Relaxed structures: CuAlS2

In CuAlS2, one Al atom in 8 was replaced by V, W or Ir. All runs used one cell of 32 atoms, in which the atoms and the lattice relaxed.

CuAlS2 (I-42d), relaxed in r2SCAN0:
{"group": "I-42d", "cell": {"a": 5.321, "c": 10.434}, "sites": [["Al", "4b", 0, 0, 0.5], ["Cu", "4a", 0, 0, 0], ["S", "8d", 0.2382, 0.75, 0.625]]}

V substituting for Al in CuAlS2 (I-42d), 1 in 8, spin-polarized, relaxed in r2SCAN:
{"group": "I-4", "cell": {"a": 7.489, "c": 21.03}, "sites": [["Al", "2b", 0, 0, 0.5], ["Al", "2c", 0, 0.5, 0.25], ["Al", "2d", 0, 0.5, 0.75], ["Al", "8g", 0.2472, 0.2488, 0.6255], ["Cu", "4e", 0, 0, 0.2484], ["Cu", "4f", 0, 0.5, 0.5014], ["Cu", "8g", 0.2478, 0.2507, 0.8752], ["S", "8g", 0.0017, 0.2516, 0.6885], ["S", "8g", 0.0029, 0.7533, 0.4375], ["S", "8g", 0.0042, 0.2546, 0.1871], ["S", "8g", 0.0044, 0.7489, 0.936], ["V", "2a", 0, 0, 0]]}

V substituting for Al in CuAlS2 (I-42d), 1 in 8, spin-polarized, relaxed in PBEsol:
{"group": "I-4", "cell": {"a": 7.427, "c": 20.96}, "sites": [["Al", "2b", 0, 0, 0.5], ["Al", "2c", 0, 0.5, 0.25], ["Al", "2d", 0, 0.5, 0.75], ["Al", "8g", 0.2478, 0.2497, 0.6252], ["Cu", "4e", 0, 0, 0.2488], ["Cu", "4f", 0, 0.5, 0.5016], ["Cu", "8g", 0.2482, 0.2507, 0.8753], ["S", "8g", 0.0005, 0.7504, 0.4377], ["S", "8g", 0.0006, 0.7506, 0.6882], ["S", "8g", 0.0013, 0.7491, 0.9369], ["S", "8g", 0.0013, 0.2517, 0.1871], ["V", "2a", 0, 0, 0]]}

V substituting for Al in CuAlS2 (I-42d), 1 in 8, spin-polarized, relaxed in r2SCAN0:
{"group": "I-4", "cell": {"a": 7.526, "c": 20.964}, "sites": [["Al", "2b", 0, 0, 0.5], ["Al", "2c", 0, 0.5, 0.25], ["Al", "2d", 0, 0.5, 0.75], ["Al", "8g", 0.2469, 0.2481, 0.6258], ["Cu", "4e", 0, 0, 0.2484], ["Cu", "4f", 0, 0.5, 0.5005], ["Cu", "8g", 0.2488, 0.2502, 0.8749], ["S", "8g", 0.004, 0.2541, 0.6886], ["S", "8g", 0.0054, 0.7561, 0.4374], ["S", "8g", 0.0069, 0.2571, 0.1871], ["S", "8g", 0.0074, 0.7504, 0.9357], ["V", "2a", 0, 0, 0]]}

V substituting for Al in CuAlS2 (I-42d), 1 in 8, spin-polarized, relaxed in HSE06:
{"group": "I-4", "cell": {"a": 7.554, "c": 21.038}, "sites": [["Al", "2b", 0, 0, 0.5], ["Al", "2c", 0, 0.5, 0.25], ["Al", "2d", 0, 0.5, 0.75], ["Al", "8g", 0.247, 0.2482, 0.6257], ["Cu", "4e", 0, 0, 0.2485], ["Cu", "4f", 0, 0.5, 0.5007], ["Cu", "8g", 0.2485, 0.2502, 0.875], ["S", "8g", 0.0039, 0.2541, 0.6885], ["S", "8g", 0.0052, 0.7559, 0.4375], ["S", "8g", 0.0068, 0.2569, 0.1872], ["S", "8g", 0.0074, 0.7511, 0.9359], ["V", "2a", 0, 0, 0]]}

W substituting for Al in CuAlS2 (I-42d), 1 in 8, spin-polarized, relaxed in r2SCAN:
{"group": "I-4", "cell": {"a": 7.487, "c": 21.081}, "sites": [["Al", "2b", 0, 0, 0.5], ["Al", "2c", 0, 0.5, 0.25], ["Al", "2d", 0, 0.5, 0.75], ["Al", "8g", 0.245, 0.2474, 0.6261], ["Cu", "4e", 0, 0, 0.2475], ["Cu", "4f", 0, 0.5, 0.5016], ["Cu", "8g", 0.2482, 0.2503, 0.8753], ["S", "8g", 0.0003, 0.7492, 0.6891], ["S", "8g", 0.0033, 0.7532, 0.4378], ["S", "8g", 0.0043, 0.7483, 0.9357], ["S", "8g", 0.0048, 0.2553, 0.1868], ["W", "2a", 0, 0, 0]]}

W substituting for Al in CuAlS2 (I-42d), 1 in 8, spin-polarized, relaxed in PBEsol:
{"group": "I-4", "cell": {"a": 7.426, "c": 21.016}, "sites": [["Al", "2b", 0, 0, 0.5], ["Al", "2c", 0, 0.5, 0.25], ["Al", "2d", 0, 0.5, 0.75], ["Al", "8g", 0.2452, 0.2487, 0.6259], ["Cu", "4e", 0, 0, 0.2476], ["Cu", "4f", 0, 0.5, 0.5019], ["Cu", "8g", 0.2495, 0.75, 0.6245], ["S", "8g", 0.0007, 0.7479, 0.9363], ["S", "8g", 0.0017, 0.2526, 0.1867], ["S", "8g", 0.0018, 0.7502, 0.438], ["S", "8g", 0.0032, 0.7517, 0.6889], ["W", "2a", 0, 0, 0]]}

W substituting for Al in CuAlS2 (I-42d), 1 in 8, spin-polarized, relaxed in r2SCAN0:
{"group": "I-4", "cell": {"a": 7.524, "c": 21.018}, "sites": [["Al", "2b", 0, 0, 0.5], ["Al", "2c", 0, 0.5, 0.25], ["Al", "2d", 0, 0.5, 0.75], ["Al", "8g", 0.245, 0.2467, 0.6262], ["Cu", "4e", 0, 0, 0.2474], ["Cu", "4f", 0, 0.5, 0.5007], ["Cu", "8g", 0.2488, 0.2504, 0.875], ["S", "8g", 0.0026, 0.2532, 0.6891], ["S", "8g", 0.0053, 0.756, 0.4376], ["S", "8g", 0.0072, 0.7496, 0.9353], ["S", "8g", 0.0073, 0.2579, 0.1868], ["W", "2a", 0, 0, 0]]}

W substituting for Al in CuAlS2 (I-42d), 1 in 8, spin-polarized, relaxed in HSE06:
{"group": "I-4", "cell": {"a": 7.552, "c": 21.092}, "sites": [["Al", "2b", 0, 0, 0.5], ["Al", "2c", 0, 0.5, 0.25], ["Al", "2d", 0, 0.5, 0.75], ["Al", "8g", 0.2451, 0.2469, 0.6262], ["Cu", "4e", 0, 0, 0.2475], ["Cu", "4f", 0, 0.5, 0.5008], ["Cu", "8g", 0.2487, 0.2503, 0.875], ["S", "8g", 0.0023, 0.2532, 0.6891], ["S", "8g", 0.0052, 0.7558, 0.4377], ["S", "8g", 0.0071, 0.7504, 0.9356], ["S", "8g", 0.0072, 0.2578, 0.1869], ["W", "2a", 0, 0, 0]]}

Ir substituting for Al in CuAlS2 (I-42d), 1 in 8, spin-polarized, relaxed in r2SCAN:
{"group": "I-4", "cell": {"a": 7.468, "c": 21.072}, "sites": [["Al", "2b", 0, 0, 0.5], ["Al", "2c", 0, 0.5, 0.25], ["Al", "2d", 0, 0.5, 0.75], ["Al", "8g", 0.249, 0.749, 0.8751], ["Cu", "4e", 0, 0, 0.2482], ["Cu", "4f", 0, 0.5, 0.5053], ["Cu", "8g", 0.2466, 0.7501, 0.6254], ["Ir", "2a", 0, 0, 0], ["S", "8g", 0.0008, 0.2495, 0.9354], ["S", "8g", 0.0029, 0.2546, 0.187], ["S", "8g", 0.0039, 0.2509, 0.6886], ["S", "8g", 0.0042, 0.7516, 0.4382]]}

Ir substituting for Al in CuAlS2 (I-42d), 1 in 8, spin-polarized, relaxed in PBEsol:
{"group": "I-4", "cell": {"a": 7.415, "c": 20.971}, "sites": [["Al", "2b", 0, 0, 0.5], ["Al", "2c", 0, 0.5, 0.25], ["Al", "2d", 0, 0.5, 0.75], ["Al", "8g", 0.2475, 0.7494, 0.8757], ["Cu", "4e", 0, 0, 0.2483], ["Cu", "4f", 0, 0.5, 0.5046], ["Cu", "8g", 0.2463, 0.7513, 0.6254], ["Ir", "2a", 0, 0, 0], ["S", "8g", 0.0003, 0.2519, 0.1868], ["S", "8g", 0.0018, 0.7488, 0.4383], ["S", "8g", 0.0019, 0.2484, 0.6885], ["S", "8g", 0.0045, 0.25, 0.9364]]}

Ir substituting for Al in CuAlS2 (I-42d), 1 in 8, spin-polarized, relaxed in r2SCAN0:
{"group": "I-4", "cell": {"a": 7.492, "c": 21.05}, "sites": [["Al", "2b", 0, 0, 0.5], ["Al", "2c", 0, 0.5, 0.25], ["Al", "2d", 0, 0.5, 0.75], ["Al", "8g", 0.2488, 0.2498, 0.6253], ["Cu", "4e", 0, 0, 0.2483], ["Cu", "4f", 0, 0.5, 0.5047], ["Cu", "8g", 0.2476, 0.7516, 0.6256], ["Ir", "2a", 0, 0, 0], ["S", "8g", 0.0022, 0.752, 0.9351], ["S", "8g", 0.0054, 0.2569, 0.1871], ["S", "8g", 0.0058, 0.2536, 0.6886], ["S", "8g", 0.0067, 0.754, 0.4382]]}

Ir substituting for Al in CuAlS2 (I-42d), 1 in 8, spin-polarized, relaxed in HSE06:
{"group": "I-4", "cell": {"a": 7.522, "c": 21.121}, "sites": [["Al", "2b", 0, 0, 0.5], ["Al", "2c", 0, 0.5, 0.25], ["Al", "2d", 0, 0.5, 0.75], ["Al", "8g", 0.249, 0.2501, 0.6252], ["Cu", "4e", 0, 0, 0.2484], ["Cu", "4f", 0, 0.5, 0.5048], ["Cu", "8g", 0.2476, 0.7516, 0.6256], ["Ir", "2a", 0, 0, 0], ["S", "8g", 0.002, 0.7531, 0.9353], ["S", "8g", 0.0053, 0.2567, 0.1871], ["S", "8g", 0.0058, 0.2536, 0.6885], ["S", "8g", 0.0067, 0.7539, 0.4382]]}
